Relaxed structures: Ca9In3O2

In Ca9In3O2, one In atom in 6 (site 2 of 2) was replaced by Ge or Sn. All runs used one cell of 28 atoms, in which the atoms and the lattice relaxed.

Ca9In3O2 (P-3m1), relaxed in r2SCAN (VASP):
{"group": "P-3m1", "cell": {"a": 6.997, "c": 8.557}, "sites": [["Ca", "3e", 0, 0.5, 0], ["Ca", "6i", 0.1724, 0.3449, 0.3251], ["In", "1a", 0, 0, 0], ["In", "2d", "1/3", "2/3", 0.6639], ["O", "2d", "1/3", "2/3", 0.1637]]}

Ca9In3O2 (P-3m1), relaxed in PBEsol (VASP):
{"group": "P-3m1", "cell": {"a": 6.924, "c": 8.466}, "sites": [["Ca", "3e", 0, 0.5, 0], ["Ca", "6i", 0.1723, 0.3446, 0.6747], ["In", "1a", 0, 0, 0], ["In", "2d", "1/3", "2/3", 0.3363], ["O", "2d", "1/3", "2/3", 0.836]]}

Ge substituting for In (site 2 of 2) in Ca9In3O2 (P-3m1), 1 in 6, relaxed in r2SCAN (VASP):
28
Lattice="6.9583 0 0 -3.4792 6.0261 0 0 0 16.9846" pbc="T T T"
In 0 0 0.005
Ca 3.479 0.005 0.046
Ca 1.744 3.011 0.046
Ca 5.215 3.011 0.046
O 0 4.017 1.445
Ca 0 2.091 2.84
Ca -1.668 4.98 2.84
Ca 1.668 4.98 2.84
In 3.479 2.009 2.859
Ca 1.793 1.035 5.711
Ca 5.166 1.035 5.711
Ge 0 4.017 5.667
Ca 3.479 3.956 5.711
O 3.479 2.009 7.066
Ca -1.721 3.024 8.42
Ca 1.721 3.024 8.42
Ca 0 6.004 8.42
In 0 0 8.462
O 0 4.017 9.834
Ca 0 2.072 11.213
Ca -1.685 4.99 11.213
Ca 1.685 4.99 11.213
In 3.479 2.009 11.356
In 0 4.017 14.126
Ca 1.799 1.039 14.233
Ca 5.159 1.039 14.233
Ca 3.479 3.949 14.233
O 3.479 2.009 15.609

Ge substituting for In (site 2 of 2) in Ca9In3O2 (P-3m1), 1 in 6, relaxed in PBEsol (VASP):
28
Lattice="6.8884 0 0 -3.4442 5.9656 0 0 0 16.8088" pbc="T T T"
In 0 0 0.006
Ca 3.444 0.004 0.041
Ca 1.726 2.981 0.041
Ca 5.163 2.981 0.041
O 0 3.977 1.43
In 3.444 1.989 2.832
Ca 0 2.069 2.807
Ca -1.653 4.931 2.807
Ca 1.653 4.931 2.807
Ge 0 3.977 5.604
Ca 1.774 1.024 5.652
Ca 5.115 1.024 5.652
Ca 3.444 3.917 5.652
O 3.444 1.989 6.993
Ca -1.704 2.993 8.337
Ca 1.704 2.993 8.337
Ca 0 5.945 8.337
In 0 0 8.376
O 0 3.977 9.737
Ca 0 2.05 11.102
Ca -1.669 4.94 11.102
Ca 1.669 4.94 11.102
In 3.444 1.989 11.237
In 0 3.977 13.978
Ca 1.779 1.027 14.083
Ca 5.109 1.027 14.083
Ca 3.444 3.911 14.083
O 3.444 1.989 15.445

Sn substituting for In (site 2 of 2) in Ca9In3O2 (P-3m1), 1 in 6, relaxed in r2SCAN (VASP):
28
Lattice="6.9836 0 0 -3.4918 6.048 0 0 0 17.0726" pbc="T T T"
Ca 3.492 0.005 0.023
Ca 1.75 3.022 0.023
Ca 5.234 3.022 0.023
O 0 4.032 1.423
Ca 0 2.086 2.801
Ca -1.685 5.005 2.801
Ca 1.685 5.005 2.801
In 3.492 2.016 2.861
Sn 0 4.032 5.69
Ca 1.803 1.041 5.753
Ca 5.18 1.041 5.753
Ca 3.492 3.966 5.753
O 3.492 2.016 7.126
In 0 0 8.525
Ca -1.743 3.026 8.512
Ca 1.743 3.026 8.512
Ca 0 6.044 8.512
O 0 4.032 9.914
Ca 0 2.082 11.288
Ca -1.689 5.007 11.288
Ca 1.689 5.007 11.288
In 3.492 2.016 11.427
In 0 4.032 14.199
Ca 1.807 1.043 14.303
Ca 5.177 1.043 14.303
Ca 3.492 3.962 14.303
O 3.492 2.016 15.68
In 0 0 17.058

Sn substituting for In (site 2 of 2) in Ca9In3O2 (P-3m1), 1 in 6, relaxed in PBEsol (VASP):
28
Lattice="6.9118 0 0 -3.4559 5.9858 0 0 0 16.8905" pbc="T T T"
Ca 3.456 0.004 0.02
Ca 1.732 2.991 0.02
Ca 5.18 2.991 0.02
O 0 3.991 1.41
In 3.456 1.995 2.835
Ca 0 2.063 2.771
Ca -1.669 4.954 2.771
Ca 1.669 4.954 2.771
Sn 0 3.991 5.627
Ca 1.784 1.03 5.691
Ca 5.128 1.03 5.691
Ca 3.456 3.926 5.691
O 3.456 1.995 7.048
In 0 0 8.433
Ca -1.725 2.995 8.423
Ca 1.725 2.995 8.423
Ca 0 5.982 8.423
O 0 3.991 9.812
Ca 0 2.059 11.172
Ca -1.673 4.956 11.172
Ca 1.673 4.956 11.172
In 3.456 1.995 11.304
In 0 3.991 14.046
Ca 1.787 1.032 14.148
Ca 5.125 1.032 14.148
Ca 3.456 3.923 14.148
O 3.456 1.995 15.51
In 0 0 16.879
